Relaxed structures: Hf3CN2

Films of Hf3CN2 with (010) faces were cut to different thicknesses. Each has the bulk's composition, and bare surfaces. The in-plane lattice was held at the bulk's, and all atoms relaxed.

The (010) surface of Hf3CN2 (Immm), 4.6 Å film, relaxed in PBE (VASP):
12
Lattice="9.7131 0 0 0 3.2367 0 0 0 15.2837" pbc="T T F"
C 0 0 6.452
N 3.273 0 6.52
N 6.44 0 6.52
Hf 1.603 1.618 6.57
Hf 4.857 1.618 6.609
Hf 8.11 1.618 6.57
Hf 0 0 8.674
Hf 3.253 0 8.713
Hf 6.46 0 8.713
N 1.583 1.618 8.764
C 4.857 1.618 8.832
N 8.13 1.618 8.764

The (010) surface of Hf3CN2 (Immm), 6.9 Å film, relaxed in PBE (VASP):
18
Lattice="9.7131 0 0 0 3.2367 0 0 0 17.5673" pbc="T T F"
C 0 0 6.44
N 3.277 0 6.456
N 6.436 0 6.456
Hf 1.602 1.618 6.618
Hf 4.857 1.618 6.613
Hf 8.111 1.618 6.618
Hf 0 0 8.784
Hf 3.251 0 8.784
Hf 6.462 0 8.784
N 1.606 1.618 8.784
C 4.857 1.618 8.784
N 8.108 1.618 8.784
Hf 1.602 1.618 10.949
Hf 8.111 1.618 10.949
Hf 4.857 1.618 10.954
C 0 0 11.127
N 3.277 0 11.112
N 6.436 0 11.112

The (010) surface of Hf3CN2 (Immm), 9.1 Å film, relaxed in PBE (VASP):
24
Lattice="9.7131 0 0 0 3.2367 0 0 0 19.851" pbc="T T F"
C 0 0 6.45
N 3.273 0 6.504
N 6.44 0 6.504
Hf 1.599 1.618 6.599
Hf 4.857 1.618 6.626
Hf 8.115 1.618 6.599
N 1.612 1.618 8.695
C 4.857 1.618 8.748
N 8.101 1.618 8.695
Hf 0 0 8.814
Hf 3.265 0 8.848
Hf 6.449 0 8.848
Hf 1.592 1.618 11.003
Hf 4.857 1.618 11.037
Hf 8.121 1.618 11.003
C 0 0 11.103
N 3.245 0 11.156
N 6.469 0 11.156
Hf 0 0 13.225
Hf 3.258 0 13.252
Hf 6.455 0 13.252
N 1.584 1.618 13.347
N 8.129 1.618 13.347
C 4.857 1.618 13.401
